Relaxed structures: Nb2MoSe4Te2

The amount of Ta in Nb2MoSe4Te2 was varied, by putting it in place of one Nb atom (site 2 of 2) in cells of 36 and 18 atoms. In each cell the atoms and the lattice relaxed.

Nb2MoSe4Te2 (P3m1), spin-polarized, relaxed in rVV10:
{"group": "P3m1", "cell": {"a": 3.536, "c": 20.584}, "sites": [["Mo", "1a", 0, 0, 0.6444], ["Nb", "1a", 0, 0, 0.9997], ["Nb", "1b", "1/3", "2/3", 0.3145], ["Se", "1a", 0, 0, 0.2328], ["Se", "1a", 0, 0, 0.3965], ["Se", "1b", "1/3", "2/3", 0.0816], ["Se", "1b", "1/3", "2/3", 0.9178], ["Te", "1b", "1/3", "2/3", 0.5544], ["Te", "1b", "1/3", "2/3", 0.7342]]}

Ta substituting for Nb (site 2 of 2) in Nb2MoSe4Te2 (P3m1), 12.5% Ta, spin-polarized, relaxed in rVV10 (doubtful: the cells may differ in a second way, such as a distortion that only some of them made, so their differences needn't come from the stated change):
{"group": "P3m1", "cell": {"a": 7.068, "c": 20.596}, "sites": [["Mo", "1b", "1/3", "2/3", 0.6444], ["Mo", "3d", 0.3331, 0.1666, 0.6444], ["Nb", "1b", "1/3", "2/3", 0.9996], ["Nb", "3d", 0.0124, 0.5062, 0.3147], ["Nb", "3d", 0.333, 0.1665, 0.9996], ["Se", "1a", 0, 0, 0.0815], ["Se", "1a", 0, 0, 0.9177], ["Se", "1b", "1/3", "2/3", 0.2303], ["Se", "1b", "1/3", "2/3", 0.3993], ["Se", "3d", 0.3336, 0.1668, 0.3954], ["Se", "3d", 0.3338, 0.1669, 0.2341], ["Se", "3d", 0.5, 0, 0.9178], ["Se", "3d", 0.5001, 0.0003, 0.0814], ["Ta", "1a", 0, 0, 0.3145], ["Te", "1a", 0, 0, 0.5543], ["Te", "1a", 0, 0, 0.7342], ["Te", "3d", 0, 0.5, 0.7341], ["Te", "3d", 0.5001, 0.0002, 0.5545]]}

Ta substituting for Nb (site 2 of 2) in Nb2MoSe4Te2 (P3m1), 25% Ta, spin-polarized, relaxed in rVV10:
18
Lattice="3.5324 0 0 -1.7662 3.0591 0 0 0 41.2358" pbc="T T T"
Se 0 2.039 1.665
Se 0 0 4.8
Ta 0 2.039 6.48
Se 0 0 8.164
Te 0 2.039 11.447
Mo 0 0 13.301
Te 0 2.039 15.151
Se 0 2.039 18.933
Nb 0 0 20.619
Se 0 2.039 22.306
Se 0 0 25.422
Nb 0 2.039 27.105
Se 0 0 28.794
Te 0 2.039 32.045
Mo 0 0 33.898
Te 0 2.039 35.749
Se 0 2.039 39.529
Nb 0 0 41.214
